Relaxed structures: GeSi11

One point defect at a time was put into GeSi11: Si vacancy (site 3 of 6); Ge vacancy. The perfect cell has 48 atoms. Its lattice was held, and the atoms relaxed.

A neutral Si vacancy (site 3 of 6) in GeSi11 (P-4m2), 48-atom cell, spin-polarized, relaxed in PBE (GPAW):
{"group": "Imm2", "cell": {"a": 7.777, "b": 7.777, "c": 32.96}, "sites": [["Ge", "2a", 0, 0, 0.0009], ["Ge", "2a", 0, 0, 0.5003], ["Ge", "2b", 0, 0.5, 0.0004], ["Ge", "2b", 0, 0.5, 0.5013], ["Si", "2a", 0, 0, 0.1658], ["Si", "2a", 0, 0, 0.3324], ["Si", "2a", 0, 0, 0.6687], ["Si", "2a", 0, 0, 0.8318], ["Si", "2b", 0, 0.5, 0.3323], ["Si", "2b", 0, 0.5, 0.6672], ["Si", "2b", 0, 0.5, 0.8315], ["Si", "4c", 0.2442, 0.5, 0.1299], ["Si", "4c", 0.2469, 0, 0.2901], ["Si", "4c", 0.2487, 0.5, 0.2904], ["Si", "4c", 0.2489, 0.5, 0.6255], ["Si", "4c", 0.2496, 0.5, 0.9568], ["Si", "4c", 0.2499, 0.5, 0.4573], ["Si", "4d", 0, 0.2465, 0.5446], ["Si", "4d", 0, 0.2499, 0.8735], ["Si", "4d", 0, 0.2504, 0.374], ["Si", "4d", 0, 0.2512, 0.709], ["Si", "4d", 0, 0.2514, 0.0442], ["Si", "4d", 0, 0.2559, 0.2046], ["Si", "8e", 0.2449, 0.2515, 0.2483], ["Si", "8e", 0.2485, 0.2552, 0.0862], ["Si", "8e", 0.2497, 0.2496, 0.9155]]}

A neutral Ge vacancy in GeSi11 (P-4m2), 48-atom cell, spin-polarized, relaxed in PBE (GPAW):
{"group": "I-4m2", "cell": {"a": 7.777, "c": 32.96}, "sites": [["Ge", "2a", 0, 0, 0], ["Ge", "4f", 0, 0.5, 0.5012], ["Si", "4e", 0, 0, 0.1657], ["Si", "4e", 0, 0, 0.3332], ["Si", "4f", 0, 0.5, 0.1667], ["Si", "4f", 0, 0.5, 0.6664], ["Si", "8h", 0.2499, 0.2501, 0.75], ["Si", "8i", 0, 0.2363, 0.4616], ["Si", "8i", 0, 0.249, 0.625], ["Si", "8i", 0, 0.2492, 0.9564], ["Si", "8i", 0, 0.2497, 0.792], ["Si", "8i", 0, 0.2498, 0.2916], ["Si", "8i", 0, 0.2539, 0.1242], ["Si", "16j", 0.2442, 0.2475, 0.4175]]}
